Relaxed structures: Ti3Si5C8

In Ti3Si5C8, one Si atom in 10 (site 5 of 5) was replaced by Al, P or Ge. All runs used one cell of 32 atoms, in which the atoms and the lattice relaxed.

Ti3Si5C8 (Cm), relaxed in r2SCAN (VASP):
{"group": "Cm", "cell": {"a": 21.202, "b": 3.166, "c": 5.592, "beta": 104.88}, "sites": [["C", "2a", 0.0003, 0.5, 0.5034], ["C", "2a", 0.0076, 0, 0.0044], ["C", "2a", 0.1216, 0.5, 0.3153], ["C", "2a", 0.1246, 0, 0.7712], ["C", "2a", 0.2487, 0, 0.2655], ["C", "2a", 0.2495, 0.5, 0.7357], ["C", "2a", 0.3722, 0, 0.6849], ["C", "2a", 0.3799, 0.5, 0.2251], ["Si", "2a", 0.0315, 0.5, 0.205], ["Si", "2a", 0.0328, 0, 0.6935], ["Si", "2a", 0.1565, 0.5, 0.6567], ["Si", "2a", 0.2801, 0, 0.6113], ["Si", "2a", 0.4073, 0, 0.4068], ["Ti", "2a", 0.1494, 0, 0.1517], ["Ti", "2a", 0.2805, 0.5, 0.1164], ["Ti", "2a", 0.4062, 0.5, 0.9011]]}

Ti3Si5C8 (Cm), relaxed in PBEsol (Quantum ESPRESSO):
{"group": "Cm", "cell": {"a": 21.086, "b": 3.157, "c": 5.589, "beta": 104.95}, "sites": [["C", "2a", 0.0002, 0.5, 0.5027], ["C", "2a", 0.0072, 0, 0.0037], ["C", "2a", 0.122, 0.5, 0.3161], ["C", "2a", 0.1247, 0, 0.7727], ["C", "2a", 0.2486, 0, 0.2656], ["C", "2a", 0.25, 0.5, 0.7375], ["C", "2a", 0.3726, 0, 0.6848], ["C", "2a", 0.3793, 0.5, 0.223], ["Si", "2a", 0.0311, 0.5, 0.2044], ["Si", "2a", 0.0325, 0, 0.6931], ["Si", "2a", 0.1566, 0.5, 0.6585], ["Si", "2a", 0.2802, 0, 0.6124], ["Si", "2a", 0.4069, 0, 0.4051], ["Ti", "2a", 0.1492, 0, 0.1516], ["Ti", "2a", 0.28, 0.5, 0.116], ["Ti", "2a", 0.4057, 0.5, 0.9007]]}

Al substituting for Si (site 5 of 5) in Ti3Si5C8 (Cm), 1 in 10, relaxed in r2SCAN (VASP):
32
Lattice="0.0002 6.3662 0.0006 1.4184 3.1826 -5.4155 -10.6415 -1.5919 0.0538" pbc="T T T"
Ti -7.359 1.6 -4.846
Ti -7.355 4.764 -4.844
C -1.575 3.179 -4.132
C -1.573 6.371 -4.139
C -4.255 1.587 -3.953
C -4.254 4.779 -3.953
C -6.881 3.181 -3.755
Si 0.288 3.187 -3.76
Si 0.288 6.361 -3.762
C -6.929 6.367 -3.675
Si -2.417 1.589 -3.531
Si -2.413 4.777 -3.528
Si -5.079 3.183 -3.291
Si -5.088 6.366 -3.272
C 0.615 4.774 -2.75
C 0.709 7.957 -2.74
Al -8.062 3.182 -2.159
Si -8.069 6.365 -2.165
C -2.142 1.596 -1.689
C -2.169 4.772 -1.681
C -4.918 3.18 -1.413
C -4.884 6.368 -1.4
C -7.747 1.513 -1.136
Si -0.375 1.594 -1.119
Si -0.392 4.772 -1.117
C -7.744 4.85 -1.136
Ti -2.952 0.003 -0.781
Ti -2.983 3.181 -0.792
Ti -5.815 1.581 -0.6
Ti -5.809 4.784 -0.6
C -0.18 0.001 -0.039
C -0.171 3.181 -0.037

Al substituting for Si (site 5 of 5) in Ti3Si5C8 (Cm), 1 in 10, relaxed in PBEsol (Quantum ESPRESSO):
32
Lattice="0.0001 6.3473 0.001 1.417 3.1728 -5.4101 -10.5862 -1.5869 0.0654" pbc="T T T"
Ti -7.311 1.594 -4.831
Ti -7.307 4.751 -4.828
C -1.564 3.169 -4.131
C -1.561 6.352 -4.139
C -4.239 1.581 -3.952
C -4.237 4.766 -3.953
Si 0.295 3.177 -3.755
Si 0.295 6.343 -3.757
C -6.852 3.171 -3.744
C -6.898 6.348 -3.663
Si -2.405 1.584 -3.533
Si -2.399 4.763 -3.53
Si -5.051 3.173 -3.286
Si -5.062 6.347 -3.267
C 0.613 4.76 -2.744
C 0.706 7.933 -2.736
Si -8.025 6.346 -2.151
Al -8.015 3.172 -2.137
C -2.136 1.591 -1.688
C -2.166 4.757 -1.679
C -4.89 3.171 -1.405
C -4.854 6.349 -1.39
C -7.699 1.505 -1.113
Si -0.366 1.589 -1.116
C -7.696 4.84 -1.112
Si -0.384 4.758 -1.112
Ti -2.933 0.004 -0.773
Ti -2.966 3.171 -0.785
Ti -5.776 1.576 -0.591
Ti -5.771 4.77 -0.591
C -0.175 0.002 -0.037
C -0.166 3.172 -0.034

P substituting for Si (site 5 of 5) in Ti3Si5C8 (Cm), 1 in 10, relaxed in r2SCAN (VASP):
32
Lattice="0 6.2995 -0.0001 1.4062 3.1498 -5.4486 -10.5282 -1.5749 0.0604" pbc="T T T"
Ti -7.266 1.58 -4.862
Ti -7.268 4.72 -4.863
C -1.534 3.154 -4.187
C -1.537 6.295 -4.182
C -4.239 1.582 -3.968
C -4.239 4.717 -3.966
Si 0.295 3.14 -3.786
Si 0.294 6.309 -3.784
C -6.872 6.3 -3.698
Si -2.377 1.576 -3.555
C -6.925 3.15 -3.615
Si -2.378 4.723 -3.555
Si -5.05 3.15 -3.27
Si -5.036 6.3 -3.29
C -9.774 3.149 -2.677
C 0.703 7.875 -2.747
P -8.004 3.15 -2.178
Si -8 6.3 -2.196
C -2.118 1.572 -1.71
C -2.096 4.727 -1.714
C -4.855 3.152 -1.389
C -4.873 6.299 -1.417
C -7.703 1.635 -1.237
C -7.705 4.664 -1.237
Si -0.37 1.574 -1.115
Si -0.355 4.725 -1.099
Ti -2.925 3.151 -0.801
Ti -2.934 6.298 -0.811
Ti -5.746 1.575 -0.593
Ti -5.748 4.726 -0.594
C -0.144 0.002 -0.021
C -0.147 3.147 -0.021

P substituting for Si (site 5 of 5) in Ti3Si5C8 (Cm), 1 in 10, relaxed in PBEsol (Quantum ESPRESSO):
32
Lattice="0 6.2825 0 1.4065 3.1412 -5.4461 -10.4658 -1.5705 0.0771" pbc="T T T"
Ti -7.206 1.576 -4.844
Ti -7.208 4.707 -4.844
C -1.521 3.145 -4.19
C -1.525 6.278 -4.185
C -4.219 1.579 -3.97
C -4.221 4.704 -3.969
Si 0.304 3.132 -3.781
Si 0.302 6.291 -3.778
C -6.836 6.283 -3.683
C -6.889 3.142 -3.6
Si -2.363 4.71 -3.559
Si -2.361 7.855 -3.559
Si -5.02 3.141 -3.264
Si -5.004 6.283 -3.284
C -9.714 3.141 -2.654
C 0.7 7.853 -2.74
P -7.951 3.141 -2.154
Si -7.944 6.283 -2.167
C -2.113 1.568 -1.711
C -2.089 4.714 -1.715
C -4.822 3.143 -1.38
C -4.841 6.282 -1.407
C -7.651 1.631 -1.212
C -7.652 4.651 -1.212
Si -0.36 1.57 -1.11
Si -0.345 4.712 -1.096
Ti -2.901 3.143 -0.796
Ti -2.911 6.28 -0.805
Ti -5.703 1.571 -0.582
Ti -5.705 4.712 -0.583
C -0.138 0.002 -0.017
C -0.141 3.138 -0.016

Ge substituting for Si (site 5 of 5) in Ti3Si5C8 (Cm), 1 in 10, relaxed in r2SCAN (VASP):
32
Lattice="0 6.3539 -0.0002 1.4109 3.1771 -5.4153 -10.6631 -1.5885 0.0338" pbc="T T T"
Ti -7.397 1.587 -4.855
Ti -7.394 4.766 -4.854
C -1.576 3.174 -4.169
C -1.574 6.357 -4.172
C -4.264 1.585 -3.96
C -4.263 4.769 -3.961
Si 0.262 3.172 -3.762
Si 0.264 6.359 -3.764
C -6.916 3.176 -3.737
C -6.956 6.354 -3.688
Si -2.409 1.587 -3.542
Si -2.406 4.767 -3.542
Si -5.085 3.177 -3.295
Si -5.102 6.354 -3.289
C 0.633 4.766 -2.741
C 0.705 7.942 -2.731
Ge -8.119 3.177 -2.177
Si -8.11 6.354 -2.184
C -2.145 1.591 -1.695
C -2.162 4.763 -1.692
C -4.936 3.176 -1.423
C -4.919 6.355 -1.416
C -7.765 1.532 -1.162
C -7.764 4.822 -1.161
Si -0.385 1.59 -1.109
Si -0.406 4.764 -1.103
Ti -2.988 3.175 -0.815
Ti -2.973 6.356 -0.811
Ti -5.807 1.582 -0.602
Ti -5.805 4.772 -0.602
C -0.162 0 -0.026
C -0.157 3.177 -0.025

Ge substituting for Si (site 5 of 5) in Ti3Si5C8 (Cm), 1 in 10, relaxed in PBEsol (Quantum ESPRESSO):
32
Lattice="-0.0001 6.3342 0.0002 1.4092 3.1669 -5.4105 -10.6077 -1.5835 0.0448" pbc="T T T"
Ti -7.346 1.582 -4.84
Ti -7.343 4.752 -4.839
C -1.566 3.164 -4.17
C -1.563 6.338 -4.173
C -4.248 1.579 -3.96
C -4.246 4.754 -3.961
Si 0.268 3.161 -3.756
Si 0.27 6.34 -3.758
C -6.889 3.166 -3.722
C -6.925 6.335 -3.676
Si -2.393 4.753 -3.544
Si -2.395 7.916 -3.543
Si -5.058 3.167 -3.291
Si -5.076 6.334 -3.285
C 0.63 4.751 -2.734
C 0.702 7.918 -2.725
Si -8.063 0 -2.167
Ge -8.075 3.167 -2.158
C -2.14 1.586 -1.694
C -2.158 4.748 -1.691
C -4.909 3.166 -1.416
C -4.892 6.335 -1.409
C -7.716 1.529 -1.143
Si -0.377 1.585 -1.104
Si -0.4 4.749 -1.097
C -7.715 4.805 -1.142
Ti -2.972 3.165 -0.811
Ti -2.957 6.337 -0.806
Ti -5.768 1.577 -0.593
Ti -5.766 4.757 -0.593
C -0.155 0 -0.022
C -0.15 3.167 -0.021
